Relaxed structures from a DFT study of interstitial F in Sc2O3 (Ia-3)

They can include metastable forms and reference structures, such as a clean host or a free molecule. Learned potentials proposed many of the starting structures, and made any amorphous part.

A periodic cell (FO48Sc32, charge +1), relaxed in r2SCAN:
81
Lattice="0 0 -9.8336 0 9.8336 0 9.8336 0 0" pbc="T T T"
Sc 2.462 2.746 -9.815
Sc 0.01 4.852 -9.83
Sc 4.922 4.869 -9.831
Sc 4.921 9.759 -9.831
O 3.524 1.232 -8.878
O 6.295 3.596 -8.91
O 1.386 6.2 -8.886
O 8.476 8.492 -8.922
O 6.189 0.87 -8.49
O 0.971 3.51 -8.519
O 5.867 6.265 -8.547
O 3.944 8.376 -8.54
O 8.544 1.853 -8.394
O 3.641 3.932 -8.443
O 8.549 5.794 -8.432
F 1.324 8.816 -8.412
O 9.66 0.929 -8.269
Sc 4.941 2.414 -7.739
Sc 9.769 7.244 -7.699
Sc 7.78 0.009 -7.376
Sc 2.141 4.891 -7.375
Sc 7.037 4.856 -7.359
Sc 2.913 0.007 -7.295
Sc 4.959 7.332 -7.024
Sc 0.1 2.468 -6.918
O 8.574 3.981 -6.267
O 3.664 5.822 -6.313
O 6.269 8.872 -6.329
O 1.41 0.855 -6.225
O 4.05 1.345 -6.201
O 5.887 3.474 -6.216
O 0.965 6.278 -6.202
O 8.937 8.402 -6.213
O 6.347 6.17 -5.857
O 8.511 1.253 -5.798
O 1.457 3.604 -5.822
O 3.586 8.502 -5.838
Sc 2.505 2.054 -4.882
Sc 7.42 2.774 -4.913
Sc 0.032 4.883 -4.897
Sc 4.952 4.875 -4.924
Sc 2.5 6.978 -4.908
Sc 7.423 7.69 -4.931
Sc 0.046 9.785 -4.899
Sc 4.984 9.788 -4.916
O 6.349 1.245 -3.979
O 3.564 3.585 -3.98
O 8.48 6.175 -3.982
O 1.437 8.489 -3.956
O 0.975 1.354 -3.609
O 8.937 3.485 -3.622
O 4.011 6.25 -3.63
O 5.897 8.384 -3.641
O 3.667 0.885 -3.53
O 6.238 3.935 -3.529
O 1.328 5.805 -3.514
O 8.585 8.851 -3.497
Sc 4.934 2.423 -2.837
Sc 0.034 7.303 -2.818
Sc 2.836 4.844 -2.47
Sc 7.749 4.887 -2.474
Sc 2.166 9.784 -2.475
Sc 7.028 9.766 -2.482
Sc 0.025 2.427 -2.108
Sc 4.96 7.314 -2.133
O 8.521 0.911 -1.354
O 1.304 3.918 -1.381
O 6.221 5.8 -1.397
O 3.661 8.812 -1.411
O 5.803 1.31 -1.336
O 3.995 3.461 -1.286
O 8.919 6.268 -1.284
O 1.004 8.341 -1.27
O 1.395 1.204 -0.952
O 8.434 3.597 -0.972
O 3.545 6.138 -0.955
O 6.332 8.49 -0.947
Sc 9.796 9.693 -0.208
Sc 7.225 2.142 -0.139
Sc 7.377 6.97 -0.011
Sc 2.549 7.601 -0.049

A periodic cell (FO96Sc64, charge +3), relaxed in r2SCAN:
161
Lattice="-9.8336 -9.8336 0 -9.8336 0 -9.8336 0 -9.8336 -9.8336" pbc="T T T"
O -11.175 -11.087 -18.712
O -13.816 -13.363 -18.386
O -16.05 -15.701 -18.284
O -9.267 -9.694 -17.589
Sc -12.662 -14.775 -17.211
Sc -11.997 -9.889 -17.173
Sc -14.771 -12.307 -16.875
Sc -9.893 -7.183 -16.838
O -8.607 -9.035 -16.46
O -13.473 -10.783 -16.156
O -16.043 -13.825 -16.145
O -15.722 -18.255 -16.015
O -13.822 -16.158 -16.042
O -10.828 -11.277 -15.996
O -11.185 -8.532 -15.788
O -18.295 -16.116 -15.703
O -13.366 -13.473 -15.699
Sc -12.282 -16.865 -14.759
Sc -14.733 -14.734 -14.757
Sc -17.203 -12.639 -14.746
Sc -12.328 -11.987 -14.725
Sc -9.926 -9.894 -14.681
Sc -7.291 -7.655 -14.663
Sc -9.832 -4.888 -14.714
O -8.464 -11.123 -13.854
O -13.343 -18.384 -13.803
O -16.145 -16.022 -13.803
O -11.228 -13.474 -13.807
O -13.338 -8.552 -13.837
O -8.886 -8.447 -13.579
O -10.776 -16.156 -13.459
O -15.684 -13.362 -13.463
O -13.816 -11.226 -13.467
O -10.771 -6.317 -13.477
O -13.463 -15.689 -13.364
O -18.377 -13.811 -13.346
O -8.537 -13.818 -13.349
O -11.13 -10.782 -13.344
O -6.19 -8.876 -13.344
Sc -14.732 -17.193 -12.641
Sc -9.823 -12.322 -12.638
Sc -16.858 -14.744 -12.286
Sc -11.952 -14.744 -12.299
Sc -7.717 -9.853 -12.309
Sc -2.824 -9.863 -12.306
Sc -12.643 -9.822 -12.294
Sc -11.943 -4.923 -12.289
Sc -9.829 -17.181 -11.95
Sc -14.723 -12.295 -11.963
Sc -9.83 -7.377 -11.968
Sc -4.923 -12.309 -11.942
O -11.11 -8.889 -11.251
O -11.154 -18.719 -11.211
O -8.543 -15.706 -11.223
O -13.467 -13.812 -11.227
O -16.029 -10.789 -11.235
O -6.203 -10.781 -11.243
O -8.54 -5.856 -11.24
O -10.772 -13.359 -11.123
O -18.727 -11.226 -11.053
O -8.886 -11.233 -11.144
O -4.017 -8.453 -11.146
O -13.797 -8.44 -11.134
O -5.843 -6.297 -11.126
O -10.771 -3.514 -11.118
O -11.245 -16.037 -10.784
O -16.15 -13.464 -10.778
O -6.308 -13.472 -10.775
O -13.343 -11.119 -10.787
O -3.517 -11.125 -10.764
O -8.429 -8.548 -10.829
O -11.208 -6.207 -10.784
Sc -17.141 -12.004 -9.892
Sc -14.709 -9.826 -9.879
Sc -2.609 -7.653 -9.937
Sc -9.825 -4.924 -9.854
Sc -7.371 -16.865 -9.836
Sc -9.841 -14.736 -9.848
Sc -12.283 -12.638 -9.835
Sc -7.38 -11.949 -9.845
Sc -4.936 -9.856 -9.829
Sc -9.826 -9.84 -9.849
Sc -12.268 -7.726 -9.84
Sc -7.371 -7.034 -9.846
Sc -4.919 -4.912 -9.826
Sc -12.307 -2.814 -9.848
O -8.436 -13.474 -8.896
O -11.218 -11.124 -8.898
O -16.115 -8.561 -8.909
O -6.308 -8.55 -8.897
O -13.36 -6.214 -8.905
O -3.546 -6.189 -8.902
O -8.464 -3.555 -8.866
O -15.689 -11.259 -8.561
O -5.861 -11.235 -8.553
O -10.762 -8.442 -8.559
F -1.059 -8.233 -8.627
O -8.888 -6.294 -8.559
O -8.928 -16.154 -8.55
O -13.813 -13.35 -8.542
O -8.545 -10.778 -8.454
O -3.596 -8.885 -8.468
O -11.154 -4.014 -8.458
O -11.123 -13.818 -8.446
O -13.464 -8.904 -8.444
O -6.208 -5.855 -8.443
O -8.498 -1.044 -8.079
Sc -14.726 -7.35 -7.75
Sc -9.831 -12.292 -7.724
Sc -4.929 -7.379 -7.717
Sc -9.95 -2.613 -7.638
Sc -7.715 -14.737 -7.391
Sc -16.559 -9.855 -7.364
Sc -11.929 -9.834 -7.38
Sc -7.035 -9.839 -7.378
Sc -7.72 -4.928 -7.371
Sc -2.826 -4.892 -7.382
Sc -9.829 -7.378 -7.034
Sc -4.884 -2.495 -6.996
O -13.456 -10.763 -6.305
O -8.544 -8.901 -6.304
O -11.123 -5.853 -6.312
O -1.3 -5.798 -6.295
O -6.205 -3.979 -6.306
O -8.887 -13.382 -6.199
O -10.758 -11.229 -6.197
O -5.851 -8.446 -6.206
O -3.969 -6.308 -6.213
O -8.908 -3.561 -6.183
O -6.315 -11.129 -5.859
O -11.217 -8.547 -5.857
O -8.434 -6.216 -5.861
O -3.514 -3.628 -5.848
O -6.255 -1.296 -5.825
Sc -12.271 -11.941 -4.922
Sc -9.825 -9.827 -4.912
Sc -4.931 -9.836 -4.919
Sc -7.372 -7.725 -4.922
Sc -2.477 -7.023 -4.915
Sc -9.827 -4.948 -4.9
Sc -4.919 -4.925 -4.911
Sc -7.373 -2.823 -4.914
Sc -4.876 -0.013 -4.871
O -6.302 -6.209 -3.98
O -1.379 -3.625 -3.969
O -8.43 -11.123 -3.939
O -8.882 -8.438 -3.609
O -5.856 -3.528 -3.629
O -3.967 -1.403 -3.623
O -11.113 -10.772 -3.501
O -6.194 -8.898 -3.519
O -3.621 -5.862 -3.529
Sc -9.837 -12.299 -2.804
Sc -4.912 -7.37 -2.814
Sc -7.7 -9.823 -2.47
Sc -7.019 -4.927 -2.46
O -3.623 -3.983 -1.392
O -5.859 -6.328 -1.288
O -8.474 -8.569 -0.897
Sc -9.911 -9.846 -0.172
Sc -4.921 -4.918 -0.012

A periodic cell (FO48Sc32, charge +3), relaxed in r2SCAN:
81
Lattice="0 0 -9.8336 0 9.8336 0 9.8336 0 0" pbc="T T T"
Sc 0.042 0.027 -9.825
Sc 4.942 0.064 -9.773
Sc 7.438 2.154 -9.796
Sc 2.487 2.812 -9.804
Sc 0.032 4.933 -9.811
Sc 4.971 4.899 -9.795
Sc 7.452 7.037 -9.79
Sc 2.474 7.764 -9.814
O 3.568 1.332 -8.881
O 6.36 3.643 -8.881
O 1.437 6.233 -8.897
O 8.485 8.574 -8.871
O 4.02 8.469 -8.552
O 8.937 1.418 -8.538
O 0.983 3.555 -8.54
O 5.895 6.329 -8.536
O 1.324 8.931 -8.451
O 6.245 0.972 -8.396
O 3.674 4.005 -8.421
O 8.595 5.877 -8.426
Sc 0.055 7.403 -7.754
Sc 4.961 2.501 -7.731
Sc 7.764 0.038 -7.364
Sc 2.812 0.053 -7.417
Sc 2.164 4.946 -7.383
Sc 7.099 4.912 -7.396
Sc 0.04 2.511 -7.039
Sc 4.944 7.407 -7.041
O 1.338 1.006 -6.303
O 8.598 3.999 -6.278
O 3.669 5.906 -6.276
O 3.995 1.482 -6.21
O 5.924 3.516 -6.196
O 0.954 6.339 -6.218
O 9.002 8.491 -6.2
O 6.257 8.884 -6.224
O 1.451 3.673 -5.859
O 6.386 6.188 -5.893
O 3.495 8.633 -5.933
O 8.499 1.305 -5.836
Sc 4.89 0.153 -5.052
Sc 7.552 7.597 -5.108
Sc 0.127 0.096 -4.982
Sc 5.019 4.867 -5.005
Sc 2.403 7.123 -5.042
Sc 2.494 2.203 -4.891
Sc 7.452 2.807 -4.886
Sc 0.076 4.91 -4.908
O 8.587 6.253 -3.966
O 1.385 8.586 -3.975
O 6.353 1.215 -3.946
O 3.588 3.765 -3.946
O 4.288 6.677 -3.759
O 4.842 8.032 -3.842
O 0.991 1.439 -3.632
O 8.948 3.559 -3.615
O 3.682 0.999 -3.545
O 6.259 3.995 -3.535
O 1.476 5.919 -3.539
O 6.238 8.005 -3.472
F 8.56 8.905 -3.494
Sc 4.967 2.502 -2.791
Sc 0.154 7.319 -2.769
Sc 2.163 0.044 -2.45
Sc 2.799 4.863 -2.359
Sc 7.772 4.953 -2.444
Sc 7.045 0.11 -2.333
Sc 0.037 2.484 -2.103
Sc 4.975 7.394 -1.779
O 8.583 0.944 -1.415
O 1.318 3.997 -1.386
O 5.916 1.438 -1.262
O 4.008 3.515 -1.262
O 6.266 5.851 -1.32
O 8.958 6.329 -1.28
O 0.986 8.475 -1.292
O 3.671 8.948 -1.341
O 1.422 1.313 -0.939
O 8.485 3.648 -0.937
O 3.552 6.205 -0.949
O 6.359 8.607 -0.865

A periodic cell (FO48Sc32, charge +3), relaxed in HSE06:
81
Lattice="0 0 -9.8336 0 9.8336 0 9.8336 0 0" pbc="T T T"
Sc 4.918 0.005 -9.791
Sc 7.307 2.191 -9.775
Sc 0.019 4.935 -9.788
Sc 7.394 7.037 -9.832
Sc 2.502 7.7 -9.815
Sc 0.125 9.781 -9.762
O 3.53 1.3 -8.91
O 6.329 3.652 -8.894
O 1.4 6.217 -8.879
O 8.491 8.555 -8.893
O 8.892 1.395 -8.669
O 0.971 3.53 -8.558
O 3.649 3.988 -8.458
O 5.88 6.313 -8.546
O 3.992 8.455 -8.547
O 6.215 0.976 -8.436
O 8.562 5.869 -8.434
O 1.321 8.895 -8.415
Sc 4.928 2.495 -7.731
Sc 0.015 7.354 -7.717
Sc 2.851 0.008 -7.401
Sc 7.727 0.012 -7.41
Sc 2.142 4.932 -7.379
Sc 7.047 4.931 -7.375
Sc 0.011 2.499 -7.068
Sc 4.922 7.376 -7.05
O 1.331 0.969 -6.322
O 8.563 3.976 -6.31
O 3.648 5.878 -6.303
O 6.222 8.889 -6.335
O 4.006 1.411 -6.246
O 5.882 3.544 -6.217
O 0.968 6.329 -6.205
O 8.902 8.455 -6.159
O 8.498 1.282 -5.891
O 1.401 3.64 -5.885
O 6.333 6.217 -5.869
O 3.523 8.563 -5.879
Sc 0.108 9.818 -5.12
Sc 4.903 0.011 -4.971
Sc 2.595 2.196 -5.021
Sc 7.32 7.683 -4.979
Sc 7.391 2.808 -4.931
Sc 0.02 4.947 -4.948
Sc 4.95 4.935 -4.926
Sc 2.492 7.047 -4.931
O 6.247 1.305 -4.01
O 3.573 3.655 -3.999
O 1.35 8.615 -3.954
O 8.488 6.307 -3.941
F 1.047 1.564 -3.712
O 5.841 8.444 -3.662
O 3.605 0.973 -3.569
O 8.951 3.555 -3.636
O 4.002 6.318 -3.634
O 6.254 3.988 -3.546
O 1.344 5.854 -3.544
O 8.516 8.828 -3.21
O 8.788 0.378 -3.041
Sc 4.922 2.51 -2.834
Sc 0.142 7.262 -2.724
Sc 2.869 4.942 -2.47
Sc 7.745 4.942 -2.472
Sc 6.729 9.832 -2.466
Sc 2.204 9.803 -2.422
Sc 0.092 2.658 -2.087
Sc 4.929 7.338 -2.103
O 8.671 0.717 -1.662
O 1.329 4.042 -1.382
O 6.244 5.863 -1.39
O 3.665 8.905 -1.394
O 5.887 1.417 -1.281
O 3.998 3.548 -1.306
O 8.927 6.271 -1.267
O 1.013 8.431 -1.258
O 1.387 1.32 -1.038
O 8.495 3.551 -0.966
O 3.558 6.22 -0.943
O 6.276 8.545 -0.925
Sc 2.5 2.821 -0.007
Sc 4.934 4.941 -0.005

A periodic cell (FO48Sc32, charge +1), relaxed in HSE06:
81
Lattice="0 0 -9.8336 0 9.8336 0 9.8336 0 0" pbc="T T T"
Sc 2.391 2.764 -9.819
Sc 4.87 4.863 -9.811
Sc 7.332 6.973 -9.812
Sc 2.387 7.714 -9.819
Sc 4.851 9.819 -9.804
O 3.47 1.274 -8.886
O 6.247 3.582 -8.895
O 1.34 6.173 -8.898
O 8.397 8.508 -8.895
O 8.839 1.359 -8.557
O 0.891 3.508 -8.547
O 5.796 6.266 -8.528
O 3.925 8.408 -8.519
O 1.24 8.871 -8.46
O 6.149 0.907 -8.416
O 3.572 3.955 -8.43
O 8.498 5.822 -8.447
Sc 9.798 7.352 -7.769
Sc 4.862 2.438 -7.747
Sc 2.063 4.891 -7.38
Sc 6.997 4.867 -7.4
Sc 2.733 9.819 -7.391
Sc 7.693 9.822 -7.382
Sc 9.786 2.434 -7.04
Sc 4.878 7.355 -7.004
O 1.242 0.938 -6.31
O 8.511 3.952 -6.299
O 8.915 8.442 -6.256
O 3.893 1.424 -6.229
O 5.819 3.478 -6.21
O 3.584 5.851 -6.247
O 0.892 6.301 -6.218
O 6.194 8.849 -6.213
O 8.405 1.271 -5.873
O 1.352 3.615 -5.869
O 6.296 6.141 -5.895
O 3.475 8.552 -5.88
Sc 4.839 0.109 -5.028
Sc 4.935 4.818 -4.986
Sc 2.338 7.051 -4.991
Sc 7.498 7.608 -5.047
Sc 9.798 0.007 -4.915
Sc 2.392 2.116 -4.908
Sc 7.369 2.774 -4.907
Sc 9.82 4.865 -4.91
O 6.284 1.257 -3.988
O 3.492 3.659 -3.971
O 8.474 6.16 -3.992
O 1.357 8.537 -3.979
O 0.894 1.382 -3.622
O 8.857 3.506 -3.621
F 3.958 6.306 -3.61
O 8.521 8.885 -3.578
O 3.571 0.977 -3.545
O 6.165 3.959 -3.543
O 1.323 5.859 -3.547
O 6.214 7.743 -3.425
O 5.166 8.747 -3.361
Sc 4.885 2.425 -2.796
Sc 9.803 7.366 -2.812
Sc 7.68 4.906 -2.453
Sc 2.079 9.823 -2.454
Sc 6.966 9.758 -2.464
Sc 2.706 4.816 -2.407
Sc 9.758 2.409 -2.105
Sc 4.873 7.352 -1.895
O 8.464 0.885 -1.402
O 1.226 3.937 -1.396
O 5.804 1.346 -1.288
O 3.909 3.477 -1.276
O 6.162 5.777 -1.32
O 8.848 6.277 -1.299
O 0.879 8.425 -1.301
O 3.524 8.887 -1.292
O 3.456 6.157 -0.968
O 1.318 1.266 -0.94
O 8.387 3.589 -0.944
O 6.234 8.508 -0.855
Sc 7.317 2.067 -0.009
Sc 9.773 4.882 -0.001
Sc 9.771 9.799 -0.017

A periodic cell (FO48Sc32, net moment 1 μB), relaxed in HSE06:
81
Lattice="0 0 -9.8336 0 9.8336 0 9.8336 0 0" pbc="T T T"
Sc 7.327 2.099 -9.827
Sc 2.4 2.783 -9.81
Sc 4.864 4.887 -9.794
Sc 7.333 6.989 -9.795
Sc 4.86 9.826 -9.83
O 3.484 1.285 -8.884
O 6.247 3.59 -8.868
O 1.361 6.197 -8.909
O 8.396 8.534 -8.884
O 8.846 1.374 -8.54
O 0.892 3.526 -8.54
O 8.507 5.845 -8.453
O 5.779 6.296 -8.541
O 3.923 8.439 -8.549
O 1.244 8.888 -8.453
O 6.156 0.921 -8.431
O 3.575 3.954 -8.405
Sc 4.876 2.447 -7.702
Sc 9.777 7.382 -7.741
Sc 2.747 0.005 -7.38
Sc 2.078 4.907 -7.372
Sc 6.996 4.892 -7.398
Sc 7.672 9.806 -7.353
Sc 9.788 2.443 -7.029
Sc 4.873 7.377 -7.035
O 1.238 0.938 -6.292
O 8.508 3.948 -6.311
O 6.149 8.882 -6.277
O 3.912 1.408 -6.202
O 5.821 3.548 -6.169
O 3.593 5.881 -6.226
O 0.883 6.294 -6.246
O 8.853 8.433 -6.204
O 6.315 6.209 -6.015
O 8.39 1.278 -5.856
O 1.365 3.62 -5.873
O 3.449 8.559 -5.874
Sc 2.289 7.074 -5.016
Sc 4.851 0.024 -4.931
Sc 2.409 2.132 -4.908
Sc 7.345 2.789 -4.909
Sc 9.806 4.885 -4.916
Sc 5.007 4.977 -4.893
Sc 7.284 7.639 -4.855
Sc 9.753 9.83 -4.911
O 6.252 1.286 -3.975
O 8.542 6.207 -4.04
O 1.314 8.557 -3.985
O 3.51 3.719 -3.95
O 0.885 1.399 -3.621
O 8.847 3.534 -3.623
F 3.663 6.493 -3.588
O 5.712 8.528 -3.611
O 3.562 0.983 -3.527
O 6.188 3.901 -3.493
O 1.264 5.845 -3.549
O 6.022 6.317 -3.535
O 8.455 8.865 -3.517
Sc 4.861 2.462 -2.795
Sc 9.799 7.368 -2.821
Sc 2.065 0.003 -2.452
Sc 6.964 0.01 -2.46
Sc 7.662 4.987 -2.494
Sc 2.692 4.864 -2.41
Sc 9.756 2.452 -2.103
Sc 4.992 7.323 -2.04
O 8.486 0.931 -1.388
O 1.228 3.96 -1.385
O 3.586 8.897 -1.383
O 5.804 1.376 -1.282
O 3.894 3.497 -1.265
O 8.849 6.31 -1.307
O 0.904 8.445 -1.296
O 6.212 5.744 -1.197
O 3.506 6.186 -0.992
O 1.331 1.286 -0.933
O 8.395 3.621 -0.935
O 6.273 8.507 -0.939
Sc 9.775 4.907 -0.003
Sc 2.423 7.722 -0.021
Sc 9.779 9.821 -0.002

A periodic cell (FO48Sc32, charge -1), relaxed in HSE06:
81
Lattice="0 0 -9.8336 0 9.8336 0 9.8336 0 0" pbc="T T T"
Sc 2.401 2.77 -9.774
Sc 0.095 0.094 -9.745
O 3.698 1.315 -8.994
O 6.295 3.632 -8.906
O 1.387 6.217 -8.921
O 8.466 8.568 -8.895
O 5.842 6.31 -8.551
O 3.976 8.467 -8.551
O 6.218 0.919 -8.454
F 1.388 1.387 -8.452
O 8.779 1.422 -8.535
O 0.847 3.697 -8.525
O 8.518 5.881 -8.458
O 3.594 3.967 -8.445
O 1.305 8.778 -8.417
Sc 4.934 2.445 -7.761
Sc 9.825 7.372 -7.73
Sc 7.721 0.002 -7.384
Sc 2.771 0.065 -7.438
Sc 2.078 4.934 -7.394
Sc 7.026 4.913 -7.384
Sc 0.065 2.401 -7.069
Sc 4.897 7.387 -7.031
O 8.546 3.971 -6.318
O 3.621 5.861 -6.311
O 6.2 8.889 -6.313
O 3.967 1.395 -6.246
O 5.862 3.528 -6.219
O 0.934 6.295 -6.207
O 8.875 8.431 -6.201
O 1.315 0.845 -6.142
O 8.468 1.287 -5.864
O 1.395 3.593 -5.874
O 6.299 6.205 -5.865
O 3.521 8.546 -5.868
Sc 2.446 2.078 -4.906
Sc 7.388 2.806 -4.943
Sc 4.908 4.907 -4.933
Sc 9.832 4.898 -4.933
Sc 2.457 7.026 -4.925
Sc 7.37 7.717 -4.922
Sc 4.907 9.831 -4.941
Sc 9.828 9.822 -4.893
O 6.311 1.288 -3.997
O 3.529 3.62 -3.977
O 8.447 6.199 -3.989
O 1.383 8.517 -3.958
O 0.919 1.386 -3.622
O 8.89 3.526 -3.641
O 3.975 6.297 -3.634
O 5.851 8.447 -3.64
O 3.632 0.934 -3.544
O 6.205 3.974 -3.542
O 1.29 5.842 -3.529
O 8.533 8.868 -3.513
Sc 4.915 2.455 -2.813
Sc 0.002 7.377 -2.798
Sc 7.041 0.001 -2.461
Sc 2.808 4.896 -2.451
Sc 7.718 4.916 -2.47
Sc 2.109 9.824 -2.467
Sc 0.003 2.456 -2.119
Sc 4.917 7.369 -2.121
O 8.569 0.944 -1.373
O 1.288 3.975 -1.373
O 6.2 5.85 -1.394
O 3.638 8.874 -1.408
O 5.881 1.382 -1.321
O 3.973 3.52 -1.294
O 8.869 6.325 -1.308
O 0.945 8.466 -1.271
O 1.422 1.305 -1.06
O 8.431 3.638 -0.965
O 6.326 8.532 -0.971
O 3.527 6.199 -0.95
Sc 7.372 2.109 -0.016
Sc 4.898 4.906 -0.009
Sc 9.823 4.946 -0.012
Sc 7.377 7.04 -0.006
Sc 2.456 7.72 -0.003
Sc 4.946 9.826 -0.017

A periodic cell (FO48Sc32, net moment 1 μB), relaxed in HSE06:
81
Lattice="0 0 -9.8336 0 9.8336 0 9.8336 0 0" pbc="T T T"
Sc 0.091 0.034 -9.795
Sc 2.393 2.762 -9.774
Sc 2.463 7.714 -9.826
O 3.723 1.299 -8.945
O 6.279 3.644 -8.913
O 1.398 6.209 -8.914
O 8.475 8.576 -8.876
O 3.995 8.466 -8.556
F 1.262 1.358 -8.482
O 8.62 1.474 -8.528
O 0.832 3.684 -8.511
O 8.525 5.882 -8.452
O 5.844 6.316 -8.548
O 6.335 0.97 -8.417
O 3.585 3.963 -8.435
O 1.314 8.766 -8.418
Sc 4.911 2.512 -7.729
Sc 0.009 7.356 -7.724
Sc 2.77 0.058 -7.427
Sc 2.075 4.931 -7.383
Sc 7.031 4.925 -7.38
Sc 7.745 9.74 -7.286
Sc 0.069 2.435 -7.015
Sc 4.892 7.374 -7.026
O 8.547 3.969 -6.312
O 3.622 5.855 -6.309
O 6.202 8.884 -6.312
O 3.978 1.399 -6.237
O 5.868 3.537 -6.214
O 0.94 6.291 -6.199
O 8.893 8.401 -6.173
O 1.323 0.854 -6.147
O 8.479 1.27 -5.861
O 1.391 3.59 -5.863
O 6.302 6.207 -5.858
O 3.518 8.546 -5.871
Sc 2.457 2.077 -4.904
Sc 7.39 2.807 -4.933
Sc -0.001 4.901 -4.921
Sc 4.911 4.913 -4.923
Sc 2.461 7.02 -4.918
Sc 7.37 7.701 -4.896
Sc 0.016 9.818 -4.877
Sc 4.901 9.831 -4.931
O 6.315 1.285 -3.996
O 3.528 3.621 -3.975
O 8.45 6.198 -3.983
O 1.394 8.515 -3.949
O 0.929 1.386 -3.621
O 8.894 3.523 -3.638
O 3.979 6.296 -3.631
O 5.854 8.441 -3.635
O 3.636 0.931 -3.542
O 6.208 3.972 -3.534
O 1.29 5.835 -3.519
O 8.54 8.869 -3.502
Sc 4.905 2.462 -2.823
Sc 0.006 7.369 -2.799
Sc 7.72 4.929 -2.479
Sc 2.117 9.828 -2.474
Sc 7.043 9.828 -2.473
Sc 2.809 4.894 -2.447
Sc 0.021 2.46 -2.127
Sc 4.922 7.355 -2.124
O 8.569 0.958 -1.373
O 1.294 3.967 -1.36
O 6.2 5.851 -1.392
O 3.645 8.881 -1.402
O 5.861 1.378 -1.321
O 3.97 3.511 -1.283
O 8.874 6.332 -1.301
O 0.943 8.466 -1.265
O 1.434 1.296 -1.062
O 8.439 3.656 -0.98
O 3.525 6.203 -0.952
O 6.329 8.539 -0.96
Sc 7.329 2.198 -0.136
Sc 4.921 9.793 -0.061
Sc 4.889 4.921 -0.009
Sc 9.833 4.953 -0.007
Sc 7.38 7.034 0

A periodic cell (FO48Sc32, charge +2, net moment 1 μB), relaxed in HSE06:
81
Lattice="0 0 -9.8336 0 9.8336 0 9.8336 0 0" pbc="T T T"
Sc 4.9 4.958 -9.81
Sc 7.356 7.036 -9.812
Sc 2.502 7.707 -9.811
Sc 4.934 9.799 -9.821
O 3.576 1.279 -8.883
O 6.25 3.667 -8.901
O 1.4 6.173 -8.867
O 8.445 8.586 -8.865
O 6.319 0.981 -8.494
O 8.653 2.258 -8.502
F 0.95 3.521 -8.484
O 5.866 6.32 -8.52
O 3.993 8.443 -8.524
O 1.301 8.875 -8.467
O 9.502 1.277 -8.42
O 3.573 3.955 -8.45
O 8.562 5.865 -8.446
Sc 4.933 2.466 -7.714
Sc 0.019 7.382 -7.7
Sc 7.041 4.931 -7.357
Sc 2.816 9.83 -7.361
Sc 2.18 4.999 -7.315
Sc 7.676 9.759 -7.304
Sc 4.929 7.38 -7.007
Sc 0.048 2.517 -6.749
O 3.655 5.872 -6.292
O 6.215 8.896 -6.3
O 1.339 0.948 -6.225
O 4.006 1.386 -6.207
O 5.881 3.543 -6.209
O 8.564 4.039 -6.221
O 0.978 6.339 -6.181
O 8.89 8.444 -6.183
O 8.464 1.303 -5.878
O 1.435 3.668 -5.841
O 6.319 6.218 -5.842
O 3.547 8.546 -5.847
Sc 4.921 0.005 -4.907
Sc 2.502 2.099 -4.887
Sc 7.376 2.832 -4.891
Sc 4.941 4.926 -4.901
Sc 0.015 4.966 -4.866
Sc 2.485 7.048 -4.885
Sc 7.385 7.72 -4.89
Sc 0.026 9.823 -4.881
O 6.32 1.297 -3.985
O 3.544 3.635 -3.968
O 8.459 6.228 -3.956
O 1.405 8.551 -3.968
O 0.949 1.396 -3.599
O 8.915 3.539 -3.607
O 3.991 6.303 -3.614
O 5.876 8.449 -3.62
O 3.636 0.939 -3.536
O 6.223 3.982 -3.52
O 1.31 5.867 -3.493
O 8.563 8.908 -3.494
Sc 4.911 2.466 -2.855
Sc 0.022 7.374 -2.831
Sc 2.149 0.001 -2.464
Sc 7.72 4.943 -2.466
Sc 7.025 9.824 -2.466
Sc 2.818 4.923 -2.448
Sc 0.008 2.464 -2.083
Sc 4.928 7.376 -2.104
O 6.213 5.869 -1.366
O 3.644 8.885 -1.367
O 8.512 0.974 -1.288
O 5.775 1.357 -1.349
O 4.002 3.522 -1.292
O 1.307 3.957 -1.307
O 8.901 6.348 -1.282
O 1 8.382 -1.32
O 8.435 3.678 -0.963
O 1.394 1.257 -0.935
O 3.532 6.206 -0.939
O 6.324 8.543 -0.939
Sc 7.155 2.232 -0.199
Sc 0.035 9.661 -0.15
Sc 2.571 2.762 -0.066
Sc 9.803 5.021 -0.066
